NbInGa (Cmcm)

NbInGa was derived from ZrInSn (Cmcm) by replacing Zr by Nb, then replacing Sn by Ga.

How was it computed?
We optimised the atoms and lattice with plane-wave r2SCAN in our DFT code, keeping the symmetry. For comparison we relaxed it with PBEsol (our DFT code), the machine-learned potential PET-OMAD-S and BEEF-vdW (VASP).

Computing times, on virtual CPUs of a shared Intel Xeon server
Method | k-points | One run
r2SCAN (our DFT code) | 10×10×9 | 3 min on 1 CPU
PBEsol (our DFT code) | 10×10×9 | 2.2 min on 1 CPU
BEEF-vdW (VASP) | 10×10×9 | not given
r2SCAN+SOC (our DFT code) | 10×10×9 | 1.9 min on 4 CPUs
HSE06 (our DFT code) | 8×8×7 | 1.9 min on 6 CPUs
PET-OMAD-S | n/a | under 1 s on 1 CPU
PBEsol+DMFT (w2dynamics) | 10×10×10 | not given
One run is the wall time to compute the 6-atom cell from scratch, at fixed geometry with those k-points, plus any analysis of its bands, orbitals and charges, which differs between methods. DMFT's k-points and times are for primitive cells, which can have fewer atoms, and one run covers its bands and all the iterations of its loop.

BEEF-vdW is a GGA with nonlocal correlation for dispersion forces, fitted with surface chemistry in mind. The density of states is a broadened average over interpolated bands, and can be 20% or more from the value at the Fermi level itself.

Where are the atoms?
The crystal is orthorhombic (Cmcm). Its primitive cell in POSCAR format:
NbInGa
1.0
2.0092 -7.0919 0
2.0092 7.0919 0
0 0 3.8677
Nb In Ga
2 2 2
Direct
0.9173 0.0827 0.75
0.0827 0.9173 0.25
0.2503 0.7497 0.75
0.7497 0.2503 0.25
0.5647 0.4353 0.75
0.4353 0.5647 0.25

What does the calculation predict?
Property | r2SCAN | PBEsol | PET-OMAD-S | BEEF-vdW
Formation energy (eV/atom) | −0.181 | −0.157 | −0.155 | −0.063
Volume per atom (Å³) | 18.37 | 17.98 | 18.03 | 18.91
Bulk modulus (GPa) | n/a | 127 | 120 | n/a
Density of states at E_F (states/eV per atom) | 0.33 | 0.36 | n/a | 0.38
Shear modulus (GPa) | n/a | 75 | 58 | n/a
Debye temperature from elasticity (K) | n/a | 375 | 331 | n/a
Highest phonon at Γ (cm⁻¹) | 229 | 231 | 221 | n/a

It has no band gap in r2SCAN, and the states at the Fermi level are mainly Nb d. It has none in HSE06 either. Dynamical mean-field theory (PBEsol+DMFT in w2dynamics; U = 3 eV and J = 0.48 eV on Nb d) describes the paramagnet at 600 K. Such results depend on U and J. The paramagnet is a Fermi liquid. It has a mass enhancement of 1.1 and no large unscreened d moment.

What is known of its stability?
At 0 K, r2SCAN finds no imaginary vibration at the zone centre.